Nb2VRu3Si3 (Amm2)

Nb2VRu3Si3 was built from Zr2VRu3Si3 (Amm2; itself made from ZrRuSi by substitution) by replacing Zr by Nb.

How was it computed?
The geometry is from PBEsol (Quantum ESPRESSO, 50 Ry cutoff) under symmetry constraints. Values from the machine-learned potential SevenNet-0 follow a separate relaxation.

Computing times, on virtual CPUs of a shared server
Method | k-points | One run
PBEsol (Quantum ESPRESSO) | 9×6×6 | 2.7 min on 8 CPUs
SCAN (VASP) | 9×6×6 | not given
SevenNet-0 | n/a | under 1 s on 1 CPU
One run is the wall time to compute the 9-atom cell from scratch, at fixed geometry with those k-points, plus any analysis of its bands, orbitals and charges, which differs between methods.

A machine-learned potential finds that this structure, once disturbed, distorts and gains at least 32 meV per atom. The density of states is a broadened average over interpolated bands, and can be 20% or more from the value at the Fermi level itself.

Where are the atoms?
The crystal is orthorhombic (Amm2). Its primitive cell in fractional coordinates:
a, b, c = 3.684, 6.286, 6.286 Å; α, β, γ = 119.39°, 90°, 90°
Si 0.5 0.9862 0.9862
Si 0 0.345 0.6661
Si 0 0.6661 0.345
V 0.5 0.5771 0.5771
Nb 0.5 0.4201 0.0039
Nb 0.5 0.0039 0.4201
Ru 0 0.0029 0.7527
Ru 0 0.7527 0.0029
Ru 0 0.246 0.246

What does the calculation predict?
Method | Formation energy (eV/atom) | Volume per atom (Å³) | Bulk modulus (GPa) | Density of states at E_F (states/eV per atom)
PBEsol | −0.627 | 14.09 | n/a | 0.82
SevenNet-0 | −0.639 | 14.66 | 214 | n/a

It has no band gap in PBEsol, and the states at the Fermi level are mainly Ru d, V d and Nb d.

What is known of its stability?
At 0 K, SevenNet-0 finds it unstable, with imaginary vibration in a supercell of 72 atoms (down to 38i cm⁻¹).